Relaxed structures: Cd2ZnTe3

In Cd2ZnTe3, one Te atom in 18 (site 2 of 3) was replaced by S, As or I. All runs used one cell of 36 atoms, in which the atoms and the lattice relaxed.

Cd2ZnTe3 (Cc), relaxed in r2SCAN:
{"group": "Cc", "cell": {"a": 7.839, "b": 13.622, "c": 7.818, "beta": 109.21}, "sites": [["Cd", "4a", 0.0001, 0.0843, 0.9999], ["Cd", "4a", 0.4981, 0.2459, 0], ["Te", "4a", 0.358, 0.4157, 0.1167], ["Te", "4a", 0.3795, 0.24, 0.6173], ["Te", "4a", 0.3837, 0.0748, 0.1392], ["Zn", "4a", 0.4997, 0.0798, 0.5011]]}

S substituting for Te (site 2 of 3) in Cd2ZnTe3 (Cc), 1 in 18, relaxed in r2SCAN:
36
Lattice="1.3279 -6.7656 7.3457 1.3439 6.7631 7.3405 -10.3558 -0.0151 7.3314" pbc="T T T"
Te 0.141 1.162 2.761
Cd -1.277 -1.131 3.633
Te -5.235 1.037 6.347
Te -1.101 -1.174 6.455
Te -1.296 3.499 6.491
Cd -2.553 -3.447 7.309
Zn -6.472 -1.093 7.349
Cd -2.556 1.109 7.325
Te 1.342 -1.051 9.928
Te -6.495 -1.058 10.03
Te -2.581 5.755 9.987
Te -2.605 -3.526 10.139
Te -2.428 1.122 10.144
Te -6.527 3.239 10.094
Te 1.347 3.239 10.191
Zn -3.857 -5.684 11.029
Cd 0.071 -3.326 11.02
Cd -3.848 -1.149 11.028
Zn -7.729 1.071 11.002
Zn 0.081 1.053 10.967
Cd -3.845 3.424 10.967
Cd -7.732 -3.32 11.237
Te 0.079 1.002 13.637
Te -7.754 0.941 13.656
S -7.792 -3.251 13.824
Te -3.892 3.514 13.793
Te -7.629 5.659 13.84
Te -3.752 -1.159 13.85
Cd -8.954 -5.448 14.609
Cd -5.318 -3.417 14.614
Zn -8.905 -1.295 14.58
Zn -1.216 -1.092 14.675
Cd -5.132 1.154 14.717
Cd -8.967 3.298 14.699
Te -5.022 1.17 17.551
Cd -6.408 -1.154 18.37

S substituting for Te (site 2 of 3) in Cd2ZnTe3 (Cc), 1 in 18, relaxed in PBEsol:
36
Lattice="1.3142 -6.7011 7.2745 1.328 6.6987 7.2698 -10.2599 -0.0132 7.264" pbc="T T T"
Te 0.137 1.151 2.733
Cd -1.266 -1.118 3.599
Te -5.186 1.03 6.291
Te -1.094 -1.159 6.393
Te -1.285 3.463 6.428
Cd -2.529 -3.411 7.237
Zn -6.412 -1.083 7.284
Cd -2.535 1.1 7.256
Te 1.326 -1.043 9.833
Te -6.437 -1.05 9.939
Te -2.559 5.699 9.893
Te -2.581 -3.488 10.039
Te -2.413 1.112 10.046
Te -6.468 3.214 9.997
Te 1.332 3.213 10.093
Zn -3.821 -5.629 10.925
Cd 0.068 -3.296 10.914
Cd -3.815 -1.138 10.923
Zn 0.076 1.045 10.861
Zn -7.658 1.064 10.902
Cd -3.813 3.392 10.861
Cd -7.661 -3.292 11.131
Te -7.686 0.937 13.533
Te 0.076 0.997 13.507
S -7.718 -3.226 13.691
Te -3.723 -1.147 13.718
Te -3.858 3.479 13.659
Te -7.565 5.606 13.709
Zn -8.822 -1.285 14.442
Cd -8.872 -5.396 14.471
Cd -5.271 -3.383 14.473
Zn -1.208 -1.08 14.534
Cd -5.088 1.144 14.576
Cd -8.887 3.271 14.562
Te -4.982 1.159 17.381
Cd -6.354 -1.141 18.195

As substituting for Te (site 2 of 3) in Cd2ZnTe3 (Cc), 1 in 18, relaxed in r2SCAN:
36
Lattice="1.3465 -6.791 7.3705 1.3333 6.7711 7.3545 -10.3429 0.0015 7.3428" pbc="T T T"
Te 0.134 1.13 2.785
Cd -1.264 -1.162 3.678
Te -5.215 1.046 6.339
Te -1.119 -1.154 6.498
Te -1.311 3.511 6.49
Cd -2.525 -3.455 7.342
Zn -6.458 -1.075 7.341
Cd -2.566 1.124 7.348
Te -6.482 -1.046 10.011
Te 1.336 -1.037 9.989
Te -2.577 5.761 10.006
Te -6.498 3.25 10.125
Te -2.585 -3.537 10.171
Te -2.425 1.125 10.173
Te 1.33 3.232 10.182
Zn -3.845 -5.704 11.044
Cd 0.105 -3.355 11.035
Zn -7.714 1.075 11.024
Zn 0.085 1.059 11.036
Cd -3.83 3.43 11.015
Cd -3.851 -1.159 11.051
Cd -7.704 -3.326 11.265
Te -7.749 0.979 13.683
Te 0.081 0.992 13.697
As -7.779 -3.236 13.844
Te -3.877 3.517 13.836
Te -3.721 -1.18 13.873
Te -7.629 5.665 13.855
Cd -8.884 -5.444 14.646
Cd -5.32 -3.447 14.649
Zn -8.896 -1.26 14.64
Zn -1.205 -1.103 14.713
Cd -5.116 1.13 14.717
Cd -8.967 3.322 14.708
Te -5.007 1.159 17.544
Cd -6.38 -1.16 18.402

As substituting for Te (site 2 of 3) in Cd2ZnTe3 (Cc), 1 in 18, relaxed in PBEsol:
36
Lattice="1.3296 -6.7243 7.2986 1.3196 6.7072 7.2848 -10.2458 0.0001 7.2759" pbc="T T T"
Te 0.129 1.118 2.756
Cd -1.253 -1.15 3.646
Te -5.166 1.04 6.283
Te -1.11 -1.141 6.438
Te -1.3 3.475 6.426
Cd -2.504 -3.42 7.272
Zn -6.397 -1.066 7.274
Cd -2.543 1.114 7.279
Te -6.424 -1.04 9.919
Te 1.32 -1.027 9.895
Te -2.551 5.703 9.915
Te -6.436 3.221 10.029
Te -2.563 -3.499 10.073
Te -2.408 1.116 10.076
Te 1.317 3.206 10.082
Zn -3.811 -5.648 10.94
Cd 0.1 -3.324 10.929
Cd -3.817 -1.146 10.945
Zn -7.643 1.066 10.923
Zn 0.08 1.053 10.933
Cd -3.796 3.397 10.913
Cd -7.634 -3.298 11.149
Te -7.681 0.973 13.559
Te 0.079 0.988 13.571
As -7.708 -3.211 13.711
Te -3.694 -1.17 13.74
Te -3.842 3.481 13.705
Te -7.563 5.612 13.724
Cd -8.81 -5.398 14.51
Cd -5.268 -3.411 14.511
Zn -8.815 -1.243 14.509
Zn -1.199 -1.089 14.573
Cd -5.072 1.118 14.576
Cd -8.886 3.293 14.569
Te -4.968 1.148 17.374
Cd -6.324 -1.148 18.229

I substituting for Te (site 2 of 3) in Cd2ZnTe3 (Cc), 1 in 18, relaxed in r2SCAN:
36
Lattice="1.3749 -6.8296 7.4029 1.3671 6.8377 7.4118 -10.4997 0.0108 7.372" pbc="T T T"
Te 0.144 1.179 2.858
Cd -1.311 -1.124 3.682
Te -5.239 0.996 6.347
Te -1.173 -1.153 6.524
Te -1.328 3.564 6.537
Cd -2.597 -3.466 7.403
Zn -6.525 -1.094 7.389
Cd -2.585 1.162 7.4
Cd 1.363 3.37 7.404
Cd 1.257 -5.881 7.473
Zn 1.255 -0.883 7.464
Te -6.528 -0.994 10.066
Te 1.359 -1.018 10.098
Te -2.599 5.815 10.066
Te -2.617 -3.544 10.23
Te -2.447 1.168 10.236
Te -6.583 3.291 10.236
Te 1.315 3.297 10.249
Cd -7.827 -3.366 10.849
Zn -3.846 -5.738 11.071
Cd 0.061 -3.35 11.11
Cd -3.859 -1.142 11.083
Zn -7.839 1.095 11.066
Zn 0.066 1.095 11.086
Cd -3.87 3.481 11.096
Te 0.043 1.042 13.765
Te -7.828 1.054 13.75
I -7.861 -3.27 13.914
Te -3.735 -1.118 13.924
Te -3.916 3.56 13.932
Te -7.67 5.671 13.917
Cd -4.95 -3.482 14.844
Zn -1.216 -1.081 14.793
Cd -5.173 1.17 14.813
Te -5.009 1.143 17.649
Cd -6.478 -1.136 18.48

I substituting for Te (site 2 of 3) in Cd2ZnTe3 (Cc), 1 in 18, relaxed in PBEsol:
36
Lattice="1.3581 -6.7601 7.3297 1.3523 6.7673 7.3374 -10.4007 0.0086 7.3026" pbc="T T T"
Te 0.139 1.168 2.829
Cd -1.3 -1.111 3.642
Te -5.191 0.987 6.29
Te -1.168 -1.143 6.455
Te -1.315 3.522 6.472
Cd -2.574 -3.429 7.328
Zn -6.466 -1.086 7.321
Cd -2.562 1.148 7.326
Cd 1.349 3.335 7.333
Cd 1.249 -5.808 7.393
Zn 1.254 -0.902 7.379
Te -6.466 -0.989 9.973
Te 1.345 -1.014 9.999
Te -2.576 5.751 9.969
Te -2.594 -3.505 10.126
Te -2.43 1.154 10.133
Te -6.523 3.26 10.137
Te 1.3 3.267 10.147
Cd -7.757 -3.334 10.763
Zn -3.813 -5.678 10.967
Cd 0.057 -3.317 11.001
Cd -3.826 -1.131 10.976
Zn -7.766 1.083 10.962
Zn 0.063 1.082 10.975
Cd -3.838 3.442 10.984
Te -7.755 1.044 13.62
Te 0.038 1.034 13.63
I -7.791 -3.239 13.782
Te -3.706 -1.104 13.786
Te -3.882 3.519 13.791
Te -7.603 5.61 13.779
Zn -1.208 -1.073 14.648
Cd -4.92 -3.443 14.696
Cd -5.13 1.158 14.669
Te -4.968 1.13 17.476
Cd -6.424 -1.125 18.3
